Computed properties of Mn2Pb3Se2Te3 (R3m)

Mn2Pb3Se2Te3 was modelled from Sn2Ge3Se2Te3 (R3m; itself made from GeTe by substitution) by replacing Ge by Pb, then replacing Sn by Mn.

The geometry is from r2SCAN (500 eV cutoff) under symmetry constraints. Single-point runs followed with the hybrid HSE06.

Computing times, on virtual CPUs of a shared AMD EPYC server
Method | k-points | One run
r2SCAN | 8×8×8 | 2.5 min on 6 CPUs
r2SCAN+rVV10 | 8×8×8 | 88 s on 4 CPUs
HSE06 | 5×5×5 | 91 s on 12 CPUs
revPBE0 | 4×4×4 | 96 s on 8 CPUs
One run is the wall time to compute the 10-atom cell from scratch, at fixed geometry with those k-points, plus any analysis of its bands, orbitals and charges, which differs between methods. Semilocal runs correct the energies, forces and stresses of revPBE0 for a coarse k-mesh, and a single run's time leaves them out.

Spin-orbit coupling is left out of the properties listed below, though the crystal holds Pb and Te. The formation energy's elemental references include antiferromagnetic fcc Mn. Bulk Mn2Pb3Se2Te3 was computed with parallel spins. At its relaxed geometry under PBEsol, the lower of two antiparallel starts ends about 60 meV per magnetic atom lower, so the moment, gap and stability given are not the ground state's.

The crystal is trigonal (R3m). Its primitive cell in POSCAR format:
Mn2Pb3Se2Te3
1.0
-3.7248 0 2.1505
3.7248 0 2.1505
1.2416 17.8692 -2.1505
Pb Se Mn Te
3 2 2 3
Direct
0.9859 0.9929 0.9788
0.6052 0.8026 0.4078
0.8042 0.4021 0.2063
0.5817 0.2908 0.8725
0.2037 0.1019 0.3056
0.1991 0.5996 0.7987
0.4086 0.2043 0.6129
0.8023 0.9011 0.7034
0.0155 0.5078 0.5232
0.3938 0.6969 0.0908

At 0 K, r2SCAN finds no imaginary vibration at the zone centre.

Property | r2SCAN | HSE06
Band gap (eV) | 0.60 | 0.77
Formation energy (eV/atom) | −0.567 | n/a
Spin moment per atom (μB) | 1.00 | 1.00
Volume per atom (Å³) | 28.63 | n/a

In r2SCAN the valence edge is mainly Te p, Se p and Pb s; the conduction edge is mainly Pb p and Mn s. revPBE0 typically makes a semiconductor's gap 0.6 eV too wide. The hybrid revPBE0 in a DFT program disagrees on the band gap, giving 1.45 eV. PBEsol in a DFT program disagrees on the band gap, giving 0.00 eV.